Tetragonal Dy6Fe7Ga8Al8 from first principles

The starting structure is that of Ti6Os7Al16 (Fm-3m), with Ti replaced by Dy, Os replaced by Fe, and the Al on one of its sites replaced by Ga.

VASP relaxed the atoms and the lattice in PBE, with PBE PAW potentials (Al, Fe_pv, Ga_d, Dy_3), a 520 eV cutoff, Gaussian smearing of 0.1 eV and 4×4×4 k-points along the computed cell's own vectors. The spins are collinear and spin–orbit coupling is left out, so no moment has an orbital part. An atom's moment is the part within a sphere round it, so the atoms' moments needn't add up to the cell's. In a test, such moments on V to Ni lay typically 0.2 to 0.4 μB from measured ordered moments. In a test, a search of spin orders like the one below ended with antiparallel spins for three in four known antiferromagnets, and with parallel ones for seven in eight ferromagnets.

Computing times, on virtual CPUs of a shared Intel Xeon server
Method | k-points | Work | Runs | Total CPU time
PBE (VASP) | 4×4×4 | 1 cell of 29 atoms, relaxed | 7 | 16 h
A total includes any relaxation, mostly from another method's geometry, and further runs for band edges, spin states, other properties or references, whose cells and meshes can differ.

The relaxed crystal lies within 0.1 Å of the higher symmetry Fm-3m. In a test of crystals so near a higher symmetry, about one in twenty had stopped over 1 meV per atom short of its minimum. The 4f electrons of Dy are frozen in the core, as in Dy³⁺, so no computed moment includes theirs. By Hund's rules the free ion has 10 μB, from spin and orbit together, and a crystal's field can lower that. The PBE formation energy is against the pure elements, each relaxed by the same method, and has no fitted corrections. In a test on known compounds, such values lay typically 0.05 eV per atom from measured enthalpies, and over 0.18 in one case of ten. It doesn't show whether the crystal is stable against other compounds.

The crystal is tetragonal (I4/mmm). Its 29-atom cell in POSCAR format:
Dy6Fe7Ga8Al8
1.0
0 6.2621 6.2293
6.2621 0 6.2293
6.2621 6.2621 0
Al Fe Ga Dy
8 7 8 6
Direct
0.6682 0.6682 0.9969
0.6667 0.9969 0.6682
0.9969 0.6667 0.6682
0.6682 0.6682 0.6667
0.3318 0.3318 0.0031
0.3333 0.0031 0.3318
0.0031 0.3333 0.3318
0.3318 0.3318 0.3333
0 0 0
0 0 0.5
0.5 0 0.5
0 0.5 0.5
0.5 0.5 0
0 0.5 0
0.5 0 0
0.8773 0.8773 0.3727
0.8727 0.3727 0.8773
0.3727 0.8727 0.8773
0.8773 0.8773 0.8727
0.1227 0.1227 0.6273
0.1273 0.6273 0.1227
0.6273 0.1273 0.1227
0.1227 0.1227 0.1273
0.717 0.717 0.283
0.2866 0.7134 0.2866
0.7134 0.2866 0.2866
0.283 0.283 0.717
0.7134 0.2866 0.7134
0.2866 0.7134 0.7134

Spin moments in μB, without the 4f electrons of Dy, in the same order of atoms:
PBE: 0.01 0.01 0.01 0.01 0.01 0.01 0.01 0.01 2.24 1.25 −1.13 −1.13 1.25 −1.13 −1.13 0.00 0.00 0.00 0.00 0.00 0.00 0.00 0.00 0.11 0.04 0.04 0.11 0.04 0.04

Net spin moment of the 29-atom cell, without the 4f electrons of Dy: PBE gives 1.01 μB
Formation energy: PBE gives −0.350 eV/atom
Volume: PBE gives 16.85 Å³ per atom

In PBE the state given has antiparallel spins that don't cancel, and no gap or one of under 0.1 eV. Its spins started with sizes of 3 μB on Fe. The crystal was first relaxed from a start with parallel spins, and two other patterns of signs were then tried at that geometry. The lower lay 20 meV per atom of Fe below the first state, so it was relaxed in its turn and is the one given. The first had parallel spins, with a net moment of 6.07 μB for this cell. An order that wasn't tried may lie lower. The relaxation kept the symmetry of the atoms and their starting spins. Any distortions of under 0.02 Å were then averaged out. The crystal started in the space group Fm-3m and ended in I4/mmm. That change may belong to this one state at 0 K, and need not be seen in a sample.